Relaxed structures: Cu2Zn

Films of Cu2Zn with (100) faces were cut to different thicknesses. Each has the bulk's composition, and bare surfaces. Indices refer to the conventional cell of the ordered crystal (C2/m). On the cubic axes of the simpler crystal in which Cu and Zn aren't told apart, (100) is of the type {110}. The in-plane lattice was held at the bulk's, and all atoms relaxed.

Cu2Zn (C2/m), relaxed in PBE (GPAW):
{"group": "C2/m", "cell": {"a": 8.637, "b": 2.644, "c": 7.366, "beta": 114.46}, "sites": [["Cu", "2a", 0, 0, 0], ["Cu", "2c", 0, 0, 0.5], ["Cu", "4i", 0.1673, 0.5, 0.336], ["Zn", "4i", 0.1633, 0.5, 0.8255]]}

The (100) surface of Cu2Zn (C2/m), 3.9 Å film, relaxed in PBE (GPAW):
6
Lattice="7.366 0 0 0 2.6439 0 0 0 15.6272" pbc="T T F"
Zn 7.314 0 6.487
Cu 3.631 0 6.66
Cu 1.79 1.322 7.814
Cu 5.473 1.322 7.814
Cu 7.314 0 8.968
Zn 3.631 0 9.14

The (100) surface of Cu2Zn (C2/m), 7.9 Å film, relaxed in PBE (GPAW):
12
Lattice="7.366 0 0 0 2.6439 0 0 0 19.5576" pbc="T T F"
Cu 3.615 0 6.645
Zn 7.336 0 6.569
Cu 5.486 1.322 7.712
Cu 1.784 1.322 7.774
Zn 3.684 0 9.142
Cu 7.257 0 9.161
Zn 1.685 1.322 10.415
Cu 5.479 1.322 10.396
Cu 3.585 0 11.784
Cu 7.249 0 11.845
Cu 1.754 1.322 12.913
Zn 5.399 1.322 12.989

The (100) surface of Cu2Zn (C2/m), 11.8 Å film, relaxed in PBE (GPAW):
18
Lattice="7.366 0 0 0 2.6439 0 0 0 23.4881" pbc="T T F"
Zn 7.335 0 6.549
Cu 3.613 0 6.633
Cu 5.486 1.322 7.708
Cu 1.78 1.322 7.769
Zn 3.676 0 9.125
Cu 7.26 0 9.145
Cu 5.458 1.322 10.42
Zn 1.705 1.322 10.454
Cu 3.579 0 11.744
Cu 7.262 0 11.744
Zn 5.454 1.322 13.034
Cu 1.701 1.322 13.068
Cu 7.265 0 14.343
Zn 3.483 0 14.363
Cu 5.379 1.322 15.719
Cu 1.673 1.322 15.78
Cu 3.546 0 16.855
Zn 7.19 0 16.939

The (100) surface of Cu2Zn (C2/m), 15.7 Å film, relaxed in PBE (GPAW):
24
Lattice="7.366 0 0 0 2.6439 0 0 0 27.4186" pbc="T T F"
Cu 3.615 0 6.647
Zn 7.337 0 6.552
Cu 5.491 1.322 7.723
Cu 1.779 1.322 7.776
Zn 3.683 0 9.133
Cu 7.267 0 9.152
Cu 5.467 1.322 10.418
Zn 1.707 1.322 10.451
Cu 3.582 0 11.744
Cu 7.268 0 11.757
Zn 5.446 1.322 13.024
Cu 1.708 1.322 13.057
Zn 3.502 0 14.395
Cu 7.24 0 14.361
Cu 1.681 1.322 15.661
Cu 5.366 1.322 15.675
Cu 3.482 0 17.001
Zn 7.241 0 16.967
Cu 1.682 1.322 18.267
Zn 5.266 1.322 18.286
Cu 7.17 0 19.643
Cu 3.457 0 19.696
Cu 5.334 1.322 20.771
Zn 1.611 1.322 20.867
